Trigonal TaMoW2Co8 from first principles

TaMoW2Co8 was derived from TaNbW2Co8 (P3m1; itself made from NbCo2 by substitution) by replacing Nb by Mo.

r2SCAN: meta-GGA DFT (our DFT code), gave the structure
HSE06: hybrid DFT (our DFT code), relaxed for itself
PBEsol: plane-wave DFT (our DFT code), relaxed for itself

Computing times, on virtual CPUs of a shared AMD EPYC server
Method | k-points | One run
r2SCAN (our DFT code) | 8×8×4 | 88 s on 1 CPU
PBEsol (our DFT code) | 8×8×4 | 54 s on 1 CPU
LAK (VASP) | 8×8×4 | not given
HSE06 (our DFT code) | 8×8×4 | 1.7 min on 8 CPUs
HISS+SOC (our DFT code) | 8×8×4 | 13 min on 16 CPUs
PBEsol+DMFT (w2dynamics) | 8×8×4 | not given
One run is the wall time to compute the 12-atom cell from scratch, at fixed geometry with those k-points, plus any analysis of its bands, orbitals and charges, which differs between methods. DMFT's k-points and times are for primitive cells, which can have fewer atoms, and one run covers its bands and all the iterations of its loop.

The properties listed below are for a state with no moment on Co. HSE06 tends to make a metal's bands too wide and its moments too large, so a GGA is often nearer to measurement. The density of states is a broadened average over interpolated bands, and can be 20% or more from the value at the Fermi level itself. The k-mesh alone can make changes of about 3% in the density of states, so its trend here is hardly resolved. A review of the runs doubts the density of states, as the average over energy may be far from the value at the Fermi level itself, and can even change the other way.

data_TaMoW2Co8
_symmetry_space_group_name_H-M 'P3m1'
_symmetry_Int_Tables_number 156
_cell_length_a 4.648
_cell_length_b 4.648
_cell_length_c 7.604
_cell_angle_alpha 90
_cell_angle_beta 90
_cell_angle_gamma 120
loop_
_atom_site_label
_atom_site_fract_x
_atom_site_fract_y
_atom_site_fract_z
Co1 0.3333 0.6667 0.499
Co2 0.3333 0.6667 0.0008
Co3 0.165 0.3299 0.2512
Co4 0.5012 0.0024 0.7504
Mo1 0 0 0.5643
Ta1 0.6667 0.3333 0.0704
W1 0.6667 0.3333 0.4404
W2 0 0 0.92

At 0 K, PBEsol finds no imaginary vibration at the zone centre. In r2SCAN it is unstable against its elements.

Property | r2SCAN | HSE06 | PBEsol
Formation energy (eV/atom) | 0.119 | 0.559 | −0.098
Volume per atom (Å³) | 11.85 | 11.76 | 11.75
Bulk modulus (GPa) | 298 | n/a | 302
Density of states within 0.4 eV of E_F (states/eV per atom) | 1.39 | 0.69 | 1.47

It has no band gap in r2SCAN, and the states at the Fermi level are mainly Co d. It has none in HSE06 or HISS+SOC either. The machine-learned potential PET-OMat-S disagrees on the bulk modulus, giving 221 GPa. Dynamical mean-field theory (PBEsol+DMFT in w2dynamics; U = 7.3 eV and J = 0.88 eV on Co d; U = 3.2 eV and J = 0.53 eV on Mo d) describes the paramagnet at 600 K. Such results depend on U and J. The paramagnet is a Fermi liquid. It has a mass enhancement of 1.4 and no large unscreened d moment.